Relaxed structures: BaPdAgZn

The outermost plane of Ag on both faces of a (11-20) film of BaPdAgZn was replaced by Mg, Cu or Au. The film has 16 atoms in its cell. They relaxed, at the in-plane lattice that an earlier step gave it.

A (11-20) film of BaPdAgZn, about 9 Å thick, relaxed in PBEsol:
16
Lattice="7.5495 0 0 -2.2377 5.6512 0 0 0 19.7169" pbc="T T F"
Ba 2.54 2.811 6.313
Ag 4.963 0.702 6.492
Zn 6.359 2.957 6.602
Pd 0.362 4.967 6.626
Ba 5.304 5.635 8.614
Pd 5.105 2.313 8.742
Zn 3.594 0.192 8.759
Ag 0.192 3.384 8.83
Ag 5.085 0.558 10.887
Zn 6.25 3.017 10.958
Pd 0.212 5.139 10.974
Ba 2.648 2.809 11.103
Zn 3.703 0.131 13.115
Pd 5.255 2.142 13.09
Ag 0.07 3.528 13.225
Ba 5.195 5.636 13.404

A (11-20) film of BaPdAgZn, about 9 Å thick, relaxed in r2SCAN:
16
Lattice="7.5495 0 0 -2.2377 5.6512 0 0 0 19.7169" pbc="T T F"
Ba 2.52 2.788 6.164
Ag 4.981 0.7 6.433
Zn 6.349 2.972 6.561
Pd 0.359 4.978 6.592
Ba 5.291 5.629 8.596
Zn 3.594 0.203 8.741
Pd 5.118 2.307 8.73
Ag 0.208 3.383 8.81
Ag 5.101 0.557 10.907
Zn 6.25 3.028 10.976
Pd 0.224 5.133 10.987
Ba 2.635 2.804 11.121
Pd 5.253 2.153 13.125
Zn 3.693 0.146 13.155
Ag 0.087 3.525 13.284
Ba 5.176 5.614 13.552

A (11-20) film of BaPdAgZn, about 9 Å thick, with Mg for the outermost Ag, relaxed in PBEsol:
16
Lattice="7.5495 0 0 -2.2377 5.6512 0 0 0 20.0877" pbc="T T F"
Ba 2.313 2.611 6.462
Mg 5.127 0.608 6.553
Zn 6.181 3.348 6.748
Pd 0.471 5.115 6.806
Pd 5.149 2.166 8.751
Zn 3.647 0.081 9.019
Ag 0.155 3.397 8.953
Ba -2.173 5.634 9.073
Ba 2.721 2.809 11.015
Ag 5.048 0.572 11.134
Zn 6.303 2.907 11.068
Pd 0.255 4.991 11.337
Zn 3.526 0.522 13.34
Pd 5.364 2.289 13.282
Mg 0.234 3.433 13.535
Ba 4.969 5.437 13.625

A (11-20) film of BaPdAgZn, about 9 Å thick, with Mg for the outermost Ag, relaxed in r2SCAN:
16
Lattice="7.5495 0 0 -2.2377 5.6512 0 0 0 20.0877" pbc="T T F"
Ba 2.237 2.597 6.275
Mg 5.122 0.64 6.504
Zn 6.167 3.362 6.694
Pd 0.479 5.121 6.771
Pd 5.177 2.159 8.726
Ag 0.171 3.391 8.933
Zn 3.685 0.067 8.99
Ba -2.169 5.624 9.07
Ba 2.725 2.798 11.017
Zn 6.341 2.893 11.098
Ag 5.064 0.565 11.155
Pd 0.283 4.984 11.362
Pd 5.373 2.296 13.317
Zn 3.511 0.536 13.394
Mg 0.229 3.465 13.584
Ba 4.892 5.422 13.813

A (11-20) film of BaPdAgZn, about 9 Å thick, with Cu for the outermost Ag, relaxed in PBEsol:
16
Lattice="7.5495 0 0 -2.2377 5.6512 0 0 0 20.0877" pbc="T T F"
Ba 2.603 2.848 6.509
Zn 6.362 2.898 6.789
Pd 0.445 4.956 6.807
Cu 4.819 0.783 6.884
Ba 5.294 5.629 8.758
Pd 5.104 2.294 8.919
Zn 3.599 0.175 8.966
Ag 0.194 3.377 9.004
Ag 5.087 0.552 11.084
Zn 6.254 3.001 11.122
Pd 0.211 5.12 11.169
Ba 2.638 2.804 11.329
Cu -0.074 3.608 13.204
Zn 3.706 0.072 13.299
Pd 5.338 2.13 13.281
Ba 7.496 0.022 13.579

A (11-20) film of BaPdAgZn, about 9 Å thick, with Cu for the outermost Ag, relaxed in r2SCAN:
16
Lattice="7.5495 0 0 -2.2377 5.6512 0 0 0 20.0877" pbc="T T F"
Ba 2.591 2.841 6.357
Zn 6.353 2.895 6.75
Pd 0.44 4.962 6.774
Cu 4.819 0.793 6.852
Ba 5.283 5.621 8.731
Zn 3.602 0.184 8.946
Pd 5.119 2.292 8.914
Ag 0.212 3.372 8.984
Ag 5.106 0.546 11.104
Zn 6.258 3.01 11.141
Pd 0.225 5.117 11.174
Ba 2.627 2.795 11.357
Cu -0.075 3.619 13.235
Zn 3.697 0.069 13.338
Pd 5.334 2.136 13.314
Ba 7.484 0.016 13.731

A (11-20) film of BaPdAgZn, about 9 Å thick, with Au for the outermost Ag, relaxed in PBEsol:
16
Lattice="7.5495 0 0 -2.2377 5.6512 0 0 0 20.0877" pbc="T T F"
Ba 2.62 2.885 6.483
Au 4.935 0.702 6.723
Zn 6.382 2.877 6.788
Pd 0.358 4.912 6.807
Ba 5.281 5.639 8.748
Zn 3.574 0.213 8.932
Pd 5.087 2.354 8.968
Ag 0.183 3.378 9.023
Ag 5.077 0.553 11.065
Pd 0.193 5.18 11.119
Zn 6.23 3.038 11.156
Ba 2.625 2.814 11.339
Zn 3.726 0.052 13.3
Pd 5.251 2.086 13.281
Au 0.041 3.527 13.365
Ba 7.513 0.059 13.605

A (11-20) film of BaPdAgZn, about 9 Å thick, with Au for the outermost Ag, relaxed in r2SCAN:
16
Lattice="7.5495 0 0 -2.2377 5.6512 0 0 0 20.0877" pbc="T T F"
Ba 2.607 2.872 6.335
Au 4.946 0.698 6.668
Zn 6.371 2.884 6.75
Pd 0.34 4.922 6.774
Ba 5.271 5.631 8.726
Zn 3.576 0.228 8.908
Pd 5.104 2.35 8.965
Ag 0.204 3.373 9.004
Ag 5.098 0.548 11.084
Pd 0.21 5.175 11.122
Zn 6.232 3.054 11.179
Ba 2.615 2.806 11.362
Zn 3.715 0.059 13.338
Pd 5.234 2.097 13.313
Au 0.052 3.524 13.42
Ba 7.5 0.047 13.753
